Relaxed structures: Ti2PtNiSi2

In Ti2PtNiSi2, every Ti atom was replaced by Zr or Hf. Each began in the structure of Ti2PtNiSi2, and the atoms and the lattice relaxed within its symmetry.

Ti2PtNiSi2 (R3m), relaxed in mBEEF (VASP):
{"group": "R3m", "cell": {"a": 4.017, "c": 19.714}, "sites": [["Ni", "3a", 0, 0, 0.3753], ["Pt", "3a", 0, 0, 0.8747], ["Si", "3a", 0, 0, 0.003], ["Si", "3a", 0, 0, 0.4959], ["Ti", "3a", 0, 0, 0.255], ["Ti", "3a", 0, 0, 0.7461]]}

Ti2PtNiSi2 (R3m), relaxed in LDA (SIESTA):
{"group": "R3m", "cell": {"a": 3.993, "c": 19.627}, "sites": [["Ni", "3a", 0, 0, 0.3751], ["Pt", "3a", 0, 0, 0.8749], ["Si", "3a", 0, 0, 0.0037], ["Si", "3a", 0, 0, 0.4951], ["Ti", "3a", 0, 0, 0.2553], ["Ti", "3a", 0, 0, 0.746]]}

Zr2PtNiSi2 (R3m), relaxed in PBEsol (GPAW):
{"group": "R3m", "cell": {"a": 4.187, "c": 20.52}, "sites": [["Ni", "3a", 0, 0, 0.3758], ["Pt", "3a", 0, 0, 0.8743], ["Si", "3a", 0, 0, 0.0027], ["Si", "3a", 0, 0, 0.4965], ["Zr", "3a", 0, 0, 0.2547], ["Zr", "3a", 0, 0, 0.746]]}

Zr2PtNiSi2 (R3m), relaxed in mBEEF (VASP):
{"group": "R3m", "cell": {"a": 4.188, "c": 20.53}, "sites": [["Ni", "3a", 0, 0, 0.6242], ["Pt", "3a", 0, 0, 0.1258], ["Si", "3a", 0, 0, 0.5028], ["Si", "3a", 0, 0, 0.9978], ["Zr", "3a", 0, 0, 0.2539], ["Zr", "3a", 0, 0, 0.7455]]}

Zr2PtNiSi2 (R3m), relaxed in LDA (SIESTA):
{"group": "R3m", "cell": {"a": 4.163, "c": 20.415}, "sites": [["Ni", "3a", 0, 0, 0.3758], ["Pt", "3a", 0, 0, 0.8743], ["Si", "3a", 0, 0, 0.0029], ["Si", "3a", 0, 0, 0.4962], ["Zr", "3a", 0, 0, 0.255], ["Zr", "3a", 0, 0, 0.7458]]}

Hf2PtNiSi2 (R3m), relaxed in mBEEF (VASP):
{"group": "R3m", "cell": {"a": 4.15, "c": 20.333}, "sites": [["Hf", "3a", 0, 0, 0.2538], ["Hf", "3a", 0, 0, 0.7455], ["Ni", "3a", 0, 0, 0.6242], ["Pt", "3a", 0, 0, 0.1257], ["Si", "3a", 0, 0, 0.5033], ["Si", "3a", 0, 0, 0.9974]]}

Hf2PtNiSi2 (R3m), held on the lattice of Ti2PtNiSi2, relaxed in r2SCAN (VASP):
{"group": "R3m", "cell": {"a": 4.04, "c": 19.825}, "sites": [["Hf", "3a", 0, 0, 0.2547], ["Hf", "3a", 0, 0, 0.7444], ["Ni", "3a", 0, 0, 0.6239], ["Pt", "3a", 0, 0, 0.126], ["Si", "3a", 0, 0, 0.5041], ["Si", "3a", 0, 0, 0.997]]}

Hf2PtNiSi2 (R3m), held on the lattice of Ti2PtNiSi2, relaxed in PBEsol (GPAW):
{"group": "R3m", "cell": {"a": 4.022, "c": 19.748}, "sites": [["Hf", "3a", 0, 0, 0.2556], ["Hf", "3a", 0, 0, 0.7453], ["Ni", "3a", 0, 0, 0.3761], ["Pt", "3a", 0, 0, 0.874], ["Si", "3a", 0, 0, 0.0031], ["Si", "3a", 0, 0, 0.4959]]}

Hf2PtNiSi2 (R3m), held on the lattice of Ti2PtNiSi2, relaxed in mBEEF (VASP):
{"group": "R3m", "cell": {"a": 4.017, "c": 19.715}, "sites": [["Hf", "3a", 0, 0, 0.2546], ["Hf", "3a", 0, 0, 0.7446], ["Ni", "3a", 0, 0, 0.6239], ["Pt", "3a", 0, 0, 0.1259], ["Si", "3a", 0, 0, 0.5038], ["Si", "3a", 0, 0, 0.9972]]}

Hf2PtNiSi2 (R3m), held on the lattice of Ti2PtNiSi2, relaxed in LDA (SIESTA):
{"group": "R3m", "cell": {"a": 3.993, "c": 19.627}, "sites": [["Hf", "3a", 0, 0, 0.2558], ["Hf", "3a", 0, 0, 0.7452], ["Ni", "3a", 0, 0, 0.376], ["Pt", "3a", 0, 0, 0.8741], ["Si", "3a", 0, 0, 0.0033], ["Si", "3a", 0, 0, 0.4956]]}
